NbTaTi2Si4 (Pmm2)

This crystal was modelled from ZrTaTi2Si4 (Pmm2; itself made from TiSi by substitution) by replacing Zr by Nb.

Method
We optimised the atoms and lattice with plane-wave PBEsol in VASP, keeping the symmetry. We then ran r2SCAN (VASP) on the result. For comparison we relaxed it with the machine-learned potential PET-MAD-S 1.6.

Computing times, on virtual CPUs of a shared server
Method | k-points | One run
PBEsol (VASP) | 10×5×8 | 2.2 min on 1 CPU
r2SCAN (VASP) | 10×5×8 | 2.8 min on 2 CPUs
PET-MAD-S 1.6 | n/a | under 1 s on 1 CPU
One run is the wall time to compute the 8-atom cell from scratch, at fixed geometry with those k-points, plus any analysis of its bands, orbitals and charges, which differs between methods.

A machine-learned potential finds that this structure, once disturbed, distorts and gains at least 29 meV per atom. The density of states is a broadened average over interpolated bands, and can be 20% or more from the value at the Fermi level itself. The k-mesh alone can make changes of about 3% in the density of states, so its trend here is hardly resolved.

Structure
{"space_group": "Pmm2 (No. 25)", "abc_angstrom": [3.524, 7.537, 4.467], "angles": [90, 90, 90], "sites": [["Si", "2g", 0, 0.2504, 0.5534], ["Si", "2h", 0.5, 0.2501, 0.0816], ["Ti", "1d", 0.5, 0.5, 0.5354], ["Ti", "1c", 0.5, 0, 0.538], ["Nb", "1a", 0, 0, 0.0322], ["Ta", "1b", 0, 0.5, 0.0302]]}

Stability
At 0 K, PET-MAD-S 1.6 finds it unstable, with imaginary vibration in a supercell of 32 atoms (down to 103i cm⁻¹).

Properties
Property | PBEsol | PET-MAD-S 1.6 | r2SCAN
Formation energy (eV/atom) | −0.495 | −0.410 | n/a
Volume per atom (Å³) | 14.83 | 15.24 | n/a
Bulk modulus (GPa) | n/a | 146 | n/a
Density of states at E_F (states/eV per atom) | 0.54 | n/a | 0.47

It has no band gap in PBEsol.